Crystal record: Mg2ZnIn (Cmmm)

This crystal was derived from Mg2AuIn (Cmmm) by replacing Au by Zn.

How was it computed?
Structure relaxed by r2SCAN in our DFT code. Relaxed separately: PBEsol (our DFT code).

Computing times, on virtual CPUs of a shared AMD EPYC server
Method | k-points | One run
r2SCAN (our DFT code) | 7×7×10 | 35 s on 1 CPU
PBEsol (our DFT code) | 7×7×10 | 20 s on 1 CPU
r2SCAN+rVV10 (our DFT code) | 7×7×10 | 20 s on 1 CPU
HSE06 (VASP) | 8×8×10 | not given
One run is the wall time to compute the 4-atom cell from scratch, at fixed geometry with those k-points, plus any analysis of its bands, orbitals and charges, which differs between methods. HSE06 (VASP) takes its exact exchange from every second k-point along each axis.

The plasma energy is the unscreened one, from the bands' slopes on the Fermi surface, which was sampled on a fine grid of its own, and not on the k-mesh. It is not the plasmon's energy, which is shifted by transitions between bands. Among metals that have been measured, Drude fits to optical data mostly come within 10% of such values for simple and noble metals. They are up to about 40% lower for transition metals and their compounds, and lower still for strongly correlated ones. The mean over directions is a root mean square. The product ρλ of resistivity and mean free path follows from the Fermi surface alone, which was sampled on a fine grid of its own, and not on the k-mesh. It assumes one mean free path λ for all electrons, and gives neither ρ nor λ by itself. The smaller it is, the less resistivity a thin film's or wire's surfaces add. As a guide to real films it is rough: among metals that have been measured, fits to resistivity against thickness match it for some, and are larger for most, at times tenfold. The mean over directions is a harmonic one.

Where are the atoms?
The crystal is orthorhombic, Cmmm (No. 65), with a = 6.027 Å, b = 8.368 Å, c = 3.208 Å. Its sites are Mg 4e (1/4, 1/4, 0); In 2d (0, 0, 1/2); Zn 2c (0, 1/2, 1/2).

What does the calculation predict?
Property | Method and value
Formation energy (eV/atom) | r2SCAN gives −0.054, PBEsol gives −0.048
Volume per atom (Å³) | r2SCAN gives 20.23, PBEsol gives 20.03
Drude plasma energy (mean over directions), in eV | r2SCAN gives 8.81, PBEsol gives 8.96
Resistivity times mean free path, ρλ (mean over directions), in 10⁻¹⁶ Ω m² | r2SCAN gives 8.70, PBEsol gives 8.15

It has no band gap in r2SCAN. It has none in HSE06 either. The hybrid HSE06 in our DFT code has no result, as it relaxes the parent to another structure. The hybrid HISS in our DFT code has no result, as its relaxation didn't settle in 14 steps.

What is known of its stability?
At 0 K, PBEsol finds an imaginary vibration in a supercell of 144 atoms, which may only come from too few k-points, though local-orbital LDA in the program SIESTA finds no imaginary vibration at the zone centre.